Computed properties of Sc2ZrCu3 (P4/mmm)

Sc2ZrCu3 was built from Sc2ZrPd3 (P4/mmm) by replacing Pd by Cu.

The DFT code relaxed the cell in r2SCAN, with the DFT code's soft PAW datasets, plane waves to 500 eV, Gaussian smearing of 0.1 eV. A copy was also relaxed with PBEsol.

Computing times, on virtual CPUs of a shared AMD EPYC server
Method | k-points | One run
r2SCAN | 11×11×4 | 40 s on 1 CPU
PBEsol | 11×11×4 | 21 s on 1 CPU
r2SCAN+SOC | 11×11×4 | 94 s on 1 CPU
HSE06 | 9×9×3 | 29 s on 4 CPUs
HSEsol | 9×9×3 | 28 s on 4 CPUs
One run is the wall time to compute the 6-atom cell from scratch, at fixed geometry with those k-points, plus any analysis of its bands, orbitals and charges, which differs between methods.

The plasma energy is the unscreened one, from the bands' slopes on the Fermi surface, which was sampled on a fine grid of its own, and not on the k-mesh. It is not the plasmon's energy, which is shifted by transitions between bands. Among metals that have been measured, Drude fits to optical data mostly come within 10% of such values for simple and noble metals. They are up to about 40% lower for transition metals and their compounds, and lower still for strongly correlated ones. The mean over directions is a root mean square. The product ρλ of resistivity and mean free path follows from the Fermi surface alone, which was sampled on a fine grid of its own, and not on the k-mesh. It assumes one mean free path λ for all electrons, and gives neither ρ nor λ by itself. The smaller it is, the less resistivity a thin film's or wire's surfaces add. As a guide to real films it is rough: among metals that have been measured, fits to resistivity against thickness match it for some, and are larger for most, at times tenfold. The mean over directions is a harmonic one.

Property | Method and value
Formation energy (eV/atom) | r2SCAN gives −0.220, PBEsol gives −0.212
Volume per atom (Å³) | r2SCAN gives 17.05, PBEsol gives 16.59
Drude plasma energy (mean over directions), in eV | r2SCAN gives 4.49, PBEsol gives 4.36
Resistivity times mean free path, ρλ (mean over directions), in 10⁻¹⁶ Ω m² | r2SCAN gives 9.86, PBEsol gives 9.79

It has no band gap in r2SCAN, and the states at the Fermi level are mainly Zr d and Sc d. It has none in HSE06 or HSEsol either.

At 0 K, PBEsol finds an imaginary vibration in a supercell of 192 atoms, which may only come from too few k-points.

The crystal is tetragonal (P4/mmm). Its primitive cell in JSON:
{"lattice_angstrom": [[3.2147, 0.0, 0.0], [0.0, 3.2147, 0.0], [0.0, 0.0, 9.8999]], "species": ["Sc", "Sc", "Zr", "Cu", "Cu", "Cu"], "fractional": [[0.0, 0.0, 0.3358], [0.0, 0.0, 0.6642], [0.0, 0.0, 0.0], [0.5, 0.5, 0.5], [0.5, 0.5, 0.1703], [0.5, 0.5, 0.8297]]}